Relaxed structures: Mg3Zn5O8

A uniaxial stress strained Mg3Zn5O8 along [100]. Positive strain is tensile. Indices refer to the conventional cell of the ordered crystal (Cm). On the hexagonal axes of the simpler crystal in which Mg and Zn aren't told apart, [100] is of the type <10-14>. The atoms and the rest of the lattice relaxed, so that the only stress is the imposed one.

Mg3Zn5O8 (Cm), relaxed in PBEsol (VASP):
{"group": "Cm", "cell": {"a": 21.406, "b": 3.262, "c": 5.633, "beta": 105.25}, "sites": [["Mg", "2a", 0.1232, 0, 0.7901], ["Mg", "2a", 0.1238, 0.5, 0.2906], ["Mg", "2a", 0.3743, 0.5, 0.5429], ["O", "2a", 0.0962, 0.5, 0.9295], ["O", "2a", 0.0963, 0, 0.4291], ["O", "2a", 0.2193, 0, 0.8864], ["O", "2a", 0.2201, 0.5, 0.3868], ["O", "2a", 0.3458, 0.5, 0.1803], ["O", "2a", 0.3459, 0, 0.6777], ["O", "2a", 0.4702, 0.5, 0.6373], ["O", "2a", 0.4708, 0, 0.1377], ["Zn", "2a", 0.0003, 0, 0.3341], ["Zn", "2a", 0.0005, 0.5, 0.8329], ["Zn", "2a", 0.2498, 0.5, 0.0815], ["Zn", "2a", 0.2499, 0, 0.5844], ["Zn", "2a", 0.3742, 0, 0.0394]]}

Mg3Zn5O8 (Cm), -0.5% uniaxial strain along [100], relaxed in PBEsol (VASP):
{"group": "Cm", "cell": {"a": 21.299, "b": 3.267, "c": 5.64, "beta": 105.14}, "sites": [["Mg", "2a", 0.123, 0, 0.7897], ["Mg", "2a", 0.1236, 0.5, 0.2902], ["Mg", "2a", 0.374, 0.5, 0.5425], ["O", "2a", 0.0964, 0.5, 0.9297], ["O", "2a", 0.0965, 0, 0.4293], ["O", "2a", 0.2194, 0, 0.8868], ["O", "2a", 0.2203, 0.5, 0.3872], ["O", "2a", 0.346, 0, 0.678], ["O", "2a", 0.3461, 0.5, 0.1805], ["O", "2a", 0.4704, 0.5, 0.6378], ["O", "2a", 0.4711, 0, 0.1383], ["Zn", "2a", 0.0002, 0, 0.3338], ["Zn", "2a", 0.0003, 0.5, 0.8326], ["Zn", "2a", 0.2496, 0.5, 0.081], ["Zn", "2a", 0.2497, 0, 0.584], ["Zn", "2a", 0.374, 0, 0.039]]}

Mg3Zn5O8 (Cm), -1% uniaxial strain along [100], relaxed in PBEsol (VASP):
{"group": "Cm", "cell": {"a": 21.192, "b": 3.273, "c": 5.646, "beta": 105.04}, "sites": [["Mg", "2a", 0.1228, 0, 0.7894], ["Mg", "2a", 0.1234, 0.5, 0.2899], ["Mg", "2a", 0.3738, 0.5, 0.5421], ["O", "2a", 0.0966, 0.5, 0.9299], ["O", "2a", 0.0967, 0, 0.4296], ["O", "2a", 0.2196, 0, 0.8872], ["O", "2a", 0.2205, 0.5, 0.3877], ["O", "2a", 0.3462, 0, 0.6782], ["O", "2a", 0.3463, 0.5, 0.1806], ["O", "2a", 0.4705, 0.5, 0.6383], ["O", "2a", 0.4713, 0, 0.139], ["Zn", "2a", 0, 0.5, 0.8323], ["Zn", "2a", 0.2495, 0.5, 0.0805], ["Zn", "2a", 0.2495, 0, 0.5836], ["Zn", "2a", 0.3739, 0, 0.0386], ["Zn", "2a", 0.5, 0.5, 0.3336]]}

Mg3Zn5O8 (Cm), -1.5% uniaxial strain along [100], relaxed in PBEsol (VASP):
{"group": "Cm", "cell": {"a": 21.085, "b": 3.278, "c": 5.653, "beta": 104.95}, "sites": [["Mg", "2a", 0.1226, 0, 0.7891], ["Mg", "2a", 0.1233, 0.5, 0.2895], ["Mg", "2a", 0.3736, 0.5, 0.5418], ["O", "2a", 0.0967, 0.5, 0.9302], ["O", "2a", 0.0969, 0, 0.4298], ["O", "2a", 0.2198, 0, 0.8876], ["O", "2a", 0.2207, 0.5, 0.388], ["O", "2a", 0.3464, 0, 0.6785], ["O", "2a", 0.3465, 0.5, 0.1808], ["O", "2a", 0.4707, 0.5, 0.6388], ["O", "2a", 0.4716, 0, 0.1396], ["Zn", "2a", 0.2492, 0, 0.5832], ["Zn", "2a", 0.2493, 0.5, 0.08], ["Zn", "2a", 0.3737, 0, 0.0382], ["Zn", "2a", 0.4998, 0.5, 0.3334], ["Zn", "2a", 0.4998, 0, 0.832]]}

Mg3Zn5O8 (Cm), -1.5% uniaxial strain along [100], other dimensions held, relaxed in PBEsol (VASP):
{"group": "Cm", "cell": {"a": 21.085, "b": 3.262, "c": 5.628, "beta": 105.03}, "sites": [["Mg", "2a", 0.1227, 0, 0.7894], ["Mg", "2a", 0.1234, 0.5, 0.2898], ["Mg", "2a", 0.3737, 0.5, 0.542], ["O", "2a", 0.0967, 0.5, 0.9302], ["O", "2a", 0.0968, 0, 0.4298], ["O", "2a", 0.2196, 0, 0.8873], ["O", "2a", 0.2205, 0.5, 0.3876], ["O", "2a", 0.3463, 0, 0.6783], ["O", "2a", 0.3464, 0.5, 0.1808], ["O", "2a", 0.4706, 0.5, 0.6384], ["O", "2a", 0.4714, 0, 0.1391], ["Zn", "2a", 0.2494, 0.5, 0.0803], ["Zn", "2a", 0.2494, 0, 0.5834], ["Zn", "2a", 0.3738, 0, 0.0385], ["Zn", "2a", 0.4999, 0.5, 0.3336], ["Zn", "2a", 0.4999, 0, 0.8322]]}
